PtNiF2 (R-3m)

The starting structure is a calculated one from the Alexandria database (agm002765538).

The geometry is from r2SCAN (our DFT code, 500 eV cutoff) under symmetry constraints. Single-point runs followed with the hybrid HSE06 (our DFT code). Values from PBEsol (our DFT code) follow a separate relaxation.

Computing times, on virtual CPUs of a shared AMD EPYC server
Method | k-points | One run
r2SCAN (our DFT code) | 16×16×16 | 1.8 min on 2 CPUs
r2SCAN (VASP) | 16×16×16 | not given
PBEsol (our DFT code) | 16×16×16 | 2.1 min on 1 CPU
mBEEF (VASP) | 16×16×16 | not given
r2SCAN+rVV10 (our DFT code) | 16×16×16 | 1.8 min on 1 CPU
HSE12 (our DFT code) | 9×9×9 | 66 s on 8 CPUs
HSE06 (our DFT code) | 15×15×15 | 1.8 min on 16 CPUs
One run is the wall time to compute the 4-atom cell from scratch, at fixed geometry with those k-points, plus any analysis of its bands, orbitals and charges, which differs between methods.

r2SCAN tends to overstate a metal's moments. HSE06 tends to make a metal's bands too wide and its moments too large, so a GGA is often nearer to measurement. The density of states is a broadened average over interpolated bands, and can be 20% or more from the value at the Fermi level itself. Bulk PtNiF2 was computed with parallel spins. At its relaxed geometry under rVV10, the lower of two antiparallel starts ends within 15 meV per magnetic atom, so the true order is left open.

Property | Method and value
Formation energy (eV/atom) | r2SCAN gives −1.203, PBEsol gives −0.734
Spin moment per atom (μB) | r2SCAN gives 0.62, HSE06 gives 0.58, PBEsol gives 0.50
Volume per atom (Å³) | r2SCAN gives 15.06, PBEsol gives 15.26
Density of states at E_F (states/eV per atom) | r2SCAN gives 0.39, HSE06 gives 0.13, PBEsol gives 0.51
Highest phonon at Γ (cm⁻¹) | PBEsol gives 491

It has no band gap in r2SCAN, and the states at the Fermi level are mainly Pt d. It has none in HSE06 either. In VASP, r2SCAN gives a spin moment per atom of 0.50 μB and a density of states at E_F of 0.51 states/eV per atom. Local-orbital PBEsol in the program SIESTA disagrees on the volume per atom, giving 13.68 Å³.

At 0 K, PBEsol finds almost no stiffness against one strain.

The crystal is trigonal (R-3m). Its primitive cell in fractional coordinates:
a, b, c = 2.765, 2.765, 9.238 Å; α, β, γ = 98.61°, 98.61°, 60°
F 0.3751 0.3751 0.1254
F 0.6249 0.6249 0.8746
Ni 0 0 0
Pt 0.5 0.5 0.5